Monoclinic Ca2WVO6 from first principles

The starting structure is Materials Project mp-1296431.

VASP relaxed the atoms and the lattice in PBE+U, with PBE PAW potentials (O, Ca_pv, V_pv, W_sv), a 520 eV cutoff, Gaussian smearing of 0.05 eV, U = 3.25 eV on V d, U = 6.2 eV on W d and 5×4×3 k-points along the computed cell's own vectors. r2SCAN was run once at that geometry, with no U, from the same starting spins. The spins are collinear and spin–orbit coupling is left out, so no moment has an orbital part. An atom's moment is the part within a sphere round it, so the atoms' moments needn't add up to the cell's. In a test, such moments on V to Ni lay typically 0.2 to 0.4 μB from measured ordered moments. In a test, a search of spin orders like the one below ended with antiparallel spins for three in four known antiferromagnets, and with parallel ones for seven in eight ferromagnets.

Computing times, on virtual CPUs of a shared server
Method | k-points | Work | Runs | Total CPU time
PBE+U (VASP) | 5×4×3 | 1 cell of 20 atoms, relaxed | 5 | 2.2 h
r2SCAN (VASP) | 5×4×3 | 1 cell of 20 atoms, fixed geometry | 1 | 80 min
A total includes any relaxation, mostly from another method's geometry, and further runs for band edges, spin states, other properties or references, whose cells and meshes can differ.

A machine-learned potential finds that the relaxed structure, once disturbed, distorts and gains about 8 meV per atom or more. The PBE+U formation energy is against the pure elements, each relaxed by the same method but with no U on V or W. It includes the fitted corrections of Wang et al. (2021) that the Materials Project uses: −0.687 eV for each O, −1.700 eV for each V and −4.438 eV for each W. In a test on known compounds, such values lay typically 0.05 eV per atom from measured enthalpies, and over 0.18 in one case of ten. It doesn't show whether the crystal is stable against other compounds.

The crystal is monoclinic (P21/c). Its 20-atom cell in fractional coordinates:
a, b, c = 5.488, 5.688, 9.56 Å; α, β, γ = 90°, 124.65°, 90°
O 0.2413 0.2163 0.055
O 0.7587 0.7163 0.445
O 0.7587 0.7837 0.945
O 0.2413 0.2837 0.555
O 0.6651 0.3094 0.9537
O 0.3349 0.8094 0.5463
O 0.3349 0.6906 0.0463
O 0.6651 0.1906 0.4537
O 0.8596 0.0347 0.2617
O 0.1404 0.5347 0.2383
O 0.8596 0.4653 0.7617
O 0.1404 0.9653 0.7383
Ca 0.7335 0.4452 0.247
Ca 0.2665 0.9452 0.253
Ca 0.2665 0.5548 0.753
Ca 0.7335 0.0548 0.747
V 0.5 0 0
V 0.5 0.5 0.5
W 0 0.5 0
W 0 0 0.5

Spin moments in μB, in the same order of atoms:
PBE+U: −0.01 0.01 −0.01 0.01 −0.01 0.01 −0.01 0.01 −0.01 0.01 0.01 −0.01 0.00 0.00 0.00 0.00 2.56 −2.56 0.07 −0.07
r2SCAN: −0.01 0.01 −0.01 0.01 −0.01 0.01 −0.01 0.01 −0.02 0.02 0.02 −0.02 0.00 0.00 0.00 0.00 2.37 −2.37 0.10 −0.10

Property | Method and value
Net spin moment of the 20-atom cell | PBE+U gives 0.00 μB, r2SCAN gives 0.00 μB
Formation energy | PBE+U gives −2.836 eV/atom
Volume | PBE+U gives 12.27 Å³ per atom

In PBE+U the state given has antiparallel spins that cancel, and a gap at the computed k-points. Its spins started with sizes of 3 μB on V. The crystal was first relaxed from a start with parallel spins, and one other pattern of signs was then tried at that geometry. That lay 9 meV per atom of V below the first state, so it was relaxed in its turn and is the one given. The first had parallel spins, with a net moment of 6.00 μB for this cell. So small a difference leaves the true order open. The relaxation kept the symmetry of the atoms and their starting spins. Any distortions of under 0.02 Å were then averaged out.